Relaxed structures: HfTiSi2

Shear strain was applied to HfTiSi2 between [010] and [100]. The strain is the decrease of the right angle between them, in hundredths of a radian. Indices refer to the conventional cell of the ordered crystal (P21/m). Only the atoms relaxed in the strained cells.

HfTiSi2 (P21/m), +1.12% shear strain between [010] and [100], relaxed in PBE (VASP):
{"group": "P-1", "cell": {"a": 3.713, "b": 5.142, "c": 6.75, "alpha": 89.04, "beta": 89.99, "gamma": 89.36}, "sites": [["Hf", "2i", 0.2491, 0.371, 0.6773], ["Si", "2i", 0.2501, 0.6498, 0.0363], ["Si", "2i", 0.2502, 0.8623, 0.5497], ["Ti", "2i", 0.2505, 0.1265, 0.1766]]}

HfTiSi2 (P21/m), +2.25% shear strain between [010] and [100], relaxed in PBE (VASP):
{"group": "P-1", "cell": {"a": 3.714, "b": 5.142, "c": 6.75, "alpha": 89.04, "beta": 89.98, "gamma": 88.71}, "sites": [["Hf", "2i", 0.2481, 0.371, 0.6773], ["Si", "2i", 0.2501, 0.65, 0.0363], ["Si", "2i", 0.2504, 0.8622, 0.5497], ["Ti", "2i", 0.251, 0.1265, 0.1766]]}

HfTiSi2 (P21/m), +3.38% shear strain between [010] and [100], relaxed in PBE (VASP):
{"group": "P-1", "cell": {"a": 3.714, "b": 5.142, "c": 6.75, "alpha": 89.04, "beta": 89.97, "gamma": 88.06}, "sites": [["Hf", "2i", 0.2471, 0.371, 0.6774], ["Si", "2i", 0.2502, 0.6502, 0.0363], ["Si", "2i", 0.2507, 0.8621, 0.5498], ["Ti", "2i", 0.2515, 0.1265, 0.1767]]}
